Relaxed structures: Fe8Co

In Fe8Co, every Fe atom was replaced by Cu or Ru. Each began in the structure of Fe8Co, and the atoms and the lattice relaxed within its symmetry.

Fe8Co (I4/mmm), spin-polarized, relaxed in GAM (VASP):
{"group": "I4/mmm", "cell": {"a": 8.705, "c": 2.871}, "sites": [["Co", "2a", 0, 0, 0], ["Fe", "8h", 0.1651, 0.1651, 0.5], ["Fe", "8i", 0, 0.3341, 0]]}

Cu8Co (I4/mmm), spin-polarized, unstable to distortion according to a learned potential, relaxed in r2SCAN (VASP):
{"group": "I4/mmm", "cell": {"a": 8.886, "c": 2.627}, "sites": [["Co", "2a", 0, 0, 0], ["Cu", "8h", 0.1664, 0.1664, 0.5], ["Cu", "8i", 0, 0.3332, 0]]}

Cu8Co (I4/mmm), spin-polarized, unstable to distortion according to a learned potential, relaxed in PBEsol (VASP):
{"group": "I4/mmm", "cell": {"a": 8.776, "c": 2.637}, "sites": [["Co", "2a", 0, 0, 0], ["Cu", "8h", 0.1656, 0.1656, 0.5], ["Cu", "8i", 0, 0.3327, 0]]}

Cu8Co (I4/mmm), spin-polarized, unstable to distortion according to a learned potential, relaxed in GAM (VASP):
{"group": "I4/mmm", "cell": {"a": 8.958, "c": 2.804}, "sites": [["Co", "2a", 0, 0, 0], ["Cu", "8h", 0.1659, 0.1659, 0.5], ["Cu", "8i", 0, 0.3326, 0]]}

Ru8Co (I4/mmm), spin-polarized, unstable to distortion according to a learned potential, relaxed in r2SCAN (VASP):
{"group": "I4/mmm", "cell": {"a": 9.557, "c": 2.739}, "sites": [["Co", "2a", 0, 0, 0], ["Ru", "8h", 0.1644, 0.1644, 0.5], ["Ru", "8i", 0, 0.3329, 0]]}

Ru8Co (I4/mmm), spin-polarized, unstable to distortion according to a learned potential, relaxed in PBEsol (VASP):
{"group": "I4/mmm", "cell": {"a": 9.428, "c": 2.72}, "sites": [["Co", "2a", 0, 0, 0], ["Ru", "8h", 0.1552, 0.1552, 0.5], ["Ru", "8i", 0, 0.3349, 0]]}

Ru8Co (I4/mmm), spin-polarized, unstable to distortion according to a learned potential, relaxed in GAM (VASP):
{"group": "I4/mmm", "cell": {"a": 9.528, "c": 2.788}, "sites": [["Co", "2a", 0, 0, 0], ["Ru", "8h", 0.1639, 0.1639, 0.5], ["Ru", "8i", 0, 0.3336, 0]]}

Ru8Co (I4/mmm), held on the lattice of Fe8Co, spin-polarized, relaxed in r2SCAN (VASP):
{"group": "I4/mmm", "cell": {"a": 8.573, "c": 2.841}, "sites": [["Co", "2a", 0, 0, 0], ["Ru", "8h", 0.1602, 0.1602, 0.5], ["Ru", "8i", 0, 0.3341, 0]]}

Ru8Co (I4/mmm), held on the lattice of Fe8Co, spin-polarized, relaxed in PBEsol (VASP):
{"group": "I4/mmm", "cell": {"a": 8.385, "c": 2.8}, "sites": [["Co", "2a", 0, 0, 0], ["Ru", "8h", 0.1583, 0.1583, 0.5], ["Ru", "8i", 0, 0.3341, 0]]}

Ru8Co (I4/mmm), held on the lattice of Fe8Co, spin-polarized, relaxed in GAM (VASP):
{"group": "I4/mmm", "cell": {"a": 8.704, "c": 2.872}, "sites": [["Co", "2a", 0, 0, 0], ["Ru", "8h", 0.1611, 0.1611, 0.5], ["Ru", "8i", 0, 0.334, 0]]}
